Relaxed structures: CdZnSSe

Biaxial strain was applied to CdZnSSe in the (10-10) plane. Positive strain is tensile. Indices refer to the conventional cell of the ordered crystal (P63mc). The atoms and the rest of the lattice relaxed, so that the only stress is the imposed one.

CdZnSSe (P63mc), relaxed in HSE06 (VASP):
{"group": "P6_3mc", "cell": {"a": 4.093, "c": 13.391}, "sites": [["Cd", "2b", "1/3", "2/3", 0.2467], ["S", "2a", 0, 0, 0.179], ["Se", "2b", "1/3", "2/3", 0.4449], ["Zn", "2a", 0, 0, 0.0043]]}

CdZnSSe (P63mc), relaxed in PBEsol (GPAW):
{"group": "P6_3mc", "cell": {"a": 4.043, "c": 13.243}, "sites": [["Cd", "2b", "1/3", "2/3", 0.2469], ["S", "2a", 0, 0, 0.1788], ["Se", "2b", "1/3", "2/3", 0.445], ["Zn", "2a", 0, 0, 0.0043]]}

CdZnSSe (P63mc), -2% biaxial strain in the (10-10) plane, relaxed in HSE06 (VASP):
{"group": "Cmc2_1", "cell": {"a": 4.011, "b": 7.227, "c": 13.122}, "sites": [["Cd", "4a", 0, 0.3287, 0.7543], ["S", "4a", 0, 0.0015, 0.8199], ["Se", "4a", 0, 0.3233, 0.5541], ["Zn", "4a", 0, 0.0056, 0.9968]]}

CdZnSSe (P63mc), -2% biaxial strain in the (10-10) plane, relaxed in PBEsol (GPAW):
{"group": "Cmc2_1", "cell": {"a": 3.962, "b": 7.147, "c": 12.978}, "sites": [["Cd", "4a", 0, 0.3286, 0.7542], ["S", "4a", 0, 0.0016, 0.8201], ["Se", "4a", 0, 0.3227, 0.5539], ["Zn", "4a", 0, 0.0059, 0.9968]]}

CdZnSSe (P63mc), -2% biaxial strain in the (10-10) plane, relaxed in r2SCAN (VASP):
{"group": "Cmc2_1", "cell": {"a": 3.996, "b": 7.203, "c": 13.102}, "sites": [["Cd", "4a", 0, 0.3287, 0.7539], ["S", "4a", 0, 0.0017, 0.8209], ["Se", "4a", 0, 0.3225, 0.5536], ["Zn", "4a", 0, 0.0064, 0.9966]]}

CdZnSSe (P63mc), -1% biaxial strain in the (10-10) plane, relaxed in HSE06 (VASP):
{"group": "Cmc2_1", "cell": {"a": 4.052, "b": 7.157, "c": 13.256}, "sites": [["Cd", "4a", 0, 0.3312, 0.7537], ["S", "4a", 0, 0.0009, 0.8205], ["Se", "4a", 0, 0.3279, 0.5546], ["Zn", "4a", 0, 0.0033, 0.9962]]}

CdZnSSe (P63mc), -1% biaxial strain in the (10-10) plane, relaxed in PBEsol (GPAW):
{"group": "Cmc2_1", "cell": {"a": 4.003, "b": 7.074, "c": 13.111}, "sites": [["Cd", "4a", 0, 0.3309, 0.7536], ["S", "4a", 0, 0.0008, 0.8207], ["Se", "4a", 0, 0.3282, 0.5545], ["Zn", "4a", 0, 0.0027, 0.9963]]}

CdZnSSe (P63mc), -1% biaxial strain in the (10-10) plane, relaxed in r2SCAN (VASP):
{"group": "Cmc2_1", "cell": {"a": 4.036, "b": 7.132, "c": 13.235}, "sites": [["Cd", "4a", 0, 0.3309, 0.7533], ["S", "4a", 0, 0.0008, 0.8214], ["Se", "4a", 0, 0.3283, 0.5541], ["Zn", "4a", 0, 0.0028, 0.9962]]}

CdZnSSe (P63mc), +1% biaxial strain in the (10-10) plane, relaxed in HSE06 (VASP):
{"group": "Cmc2_1", "cell": {"a": 4.134, "b": 7.026, "c": 13.524}, "sites": [["Cd", "4a", 0, 0.3354, 0.7528], ["S", "4a", 0, 0.0009, 0.3214], ["Se", "4a", 0, 0.3385, 0.5555], ["Zn", "4a", 0, 0.0032, 0.4953]]}

CdZnSSe (P63mc), +1% biaxial strain in the (10-10) plane, relaxed in PBEsol (GPAW):
{"group": "Cmc2_1", "cell": {"a": 4.084, "b": 6.934, "c": 13.375}, "sites": [["Cd", "4a", 0, 0.3358, 0.7474], ["S", "4a", 0, 0.0008, 0.1783], ["Se", "4a", 0, 0.3384, 0.9445], ["Zn", "4a", 0, 0.0027, 0.0048]]}

CdZnSSe (P63mc), +1% biaxial strain in the (10-10) plane, relaxed in r2SCAN (VASP):
{"group": "Cmc2_1", "cell": {"a": 4.118, "b": 6.995, "c": 13.503}, "sites": [["Cd", "4a", 0, 0.3365, 0.7476], ["S", "4a", 0, 0, 0.6776], ["Se", "4a", 0, 0.3356, 0.9449], ["Zn", "4a", 0, 0.0003, 0.5049]]}

CdZnSSe (P63mc), +2% biaxial strain in the (10-10) plane, relaxed in HSE06 (VASP):
{"group": "Cmc2_1", "cell": {"a": 4.175, "b": 6.961, "c": 13.658}, "sites": [["Cd", "4a", 0, 0.3377, 0.7475], ["S", "4a", 0, 0.0017, 0.1782], ["Se", "4a", 0, 0.343, 0.9441], ["Zn", "4a", 0, 0.0055, 0.0052]]}

CdZnSSe (P63mc), +2% biaxial strain in the (10-10) plane, relaxed in PBEsol (GPAW):
{"group": "Cmc2_1", "cell": {"a": 4.124, "b": 6.868, "c": 13.508}, "sites": [["Cd", "4a", 0, 0.3381, 0.7477], ["S", "4a", 0, 0.0016, 0.1779], ["Se", "4a", 0, 0.3432, 0.9441], ["Zn", "4a", 0, 0.0052, 0.0053]]}

CdZnSSe (P63mc), +2% biaxial strain in the (10-10) plane, relaxed in r2SCAN (VASP):
{"group": "Cmc2_1", "cell": {"a": 4.159, "b": 6.925, "c": 13.636}, "sites": [["Cd", "4a", 0, 0.3385, 0.748], ["S", "4a", 0, 0.0014, 0.1772], ["Se", "4a", 0, 0.3428, 0.9445], ["Zn", "4a", 0, 0.005, 0.0054]]}

CdZnSSe (P63mc), +2% biaxial strain in the (10-10) plane, other dimensions held, relaxed in HSE06 (VASP):
{"group": "Cmc2_1", "cell": {"a": 4.175, "b": 7.089, "c": 13.658}, "sites": [["Cd", "4a", 0, 0.3356, 0.7468], ["S", "4a", 0, 0.0008, 0.1787], ["Se", "4a", 0, 0.3379, 0.9444], ["Zn", "4a", 0, 0.0026, 0.005]]}

CdZnSSe (P63mc), +2% biaxial strain in the (10-10) plane, other dimensions held, relaxed in PBEsol (GPAW):
{"group": "Cmc2_1", "cell": {"a": 4.124, "b": 7.003, "c": 13.508}, "sites": [["Cd", "4a", 0, 0.3355, 0.747], ["S", "4a", 0, 0.0009, 0.1785], ["Se", "4a", 0, 0.3382, 0.9445], ["Zn", "4a", 0, 0.0027, 0.005]]}

CdZnSSe (P63mc), +2% biaxial strain in the (10-10) plane, other dimensions held, relaxed in r2SCAN (VASP):
{"group": "Cmc2_1", "cell": {"a": 4.159, "b": 7.062, "c": 13.636}, "sites": [["Cd", "4a", 0, 0.3362, 0.7473], ["S", "4a", 0, 0.0002, 0.1778], ["Se", "4a", 0, 0.3366, 0.9449], ["Zn", "4a", 0, 0.001, 0.0051]]}
